Crystal record: Sn3PtS7Se (R3m)

The starting structure is that of SnS2 (Fd-3m), with 1/8 of the S replaced by Se and 1/4 of the Sn replaced by Pt in one ordered arrangement.

Method
Structure relaxed by PBEsol in our DFT code. Also run on that structure: the hybrid HSE06@PBE (GPAW) and PBE (VASP). Relaxed separately: the machine-learned potential PET-OMAD-S.

Computing times, on virtual CPUs of a shared Intel Xeon (Granite Rapids) server
Method | k-points | One run
PBEsol (our DFT code) | 4×4×4 | 64 s on 1 CPU
PBE (VASP) | 4×4×4 | not given
r2SCAN (our DFT code) | 4×4×4 | 33 s on 1 CPU
HSE06@PBE (GPAW) | 3×3×3 | not given
PET-OMAD-S | n/a | under 1 s on 1 CPU
One run is the wall time to compute the 12-atom cell from scratch, at fixed geometry with those k-points, plus any analysis of its bands, orbitals and charges, which differs between methods.

Spin-orbit coupling is left out of the properties listed below, though the crystal holds Pt. The formation energy's elemental references include the S8 molecule.

Structure
Trigonal, R3m (No. 160, hexagonal axes), with a = 7.387 Å, c = 17.534 Å
S 9b (0.1804, 0.3608, 0.2128), 3a (0, 0, 0.3732), 9b (0.3618, 0.1809, 0.0356)
Se 3a (0, 0, 0.8844)
Sn 9b (0.0016, 0.5008, 0.1244)
Pt 3a (0, 0, 0.6242)

Sn has 5 S at 2.57 to 2.59 and 1 Se at 2.70 Å; Pt has 6 S at 2.38 to 2.39 Å.

Properties
Property | Method and value
Band gap (eV) | PBEsol gives 0.70, HSE06@PBE gives 1.46, PBE gives 0.78
Formation energy (eV/atom) | PBEsol gives −0.442, PET-OMAD-S gives −0.427
Volume per atom (Å³) | PBEsol gives 23.01, PET-OMAD-S gives 22.84
Bulk modulus (GPa) | PBEsol gives 42, PET-OMAD-S gives 38
Harmonic-mean hole mass (m_e) | PBEsol gives 0.87, PBE gives 0.85
Shear modulus (GPa) | PBEsol gives 28, PET-OMAD-S gives 23

In PBEsol the valence edge is mainly S p and Se p.

Stability
At 0 K, PBEsol finds no imaginary vibration at the zone centre.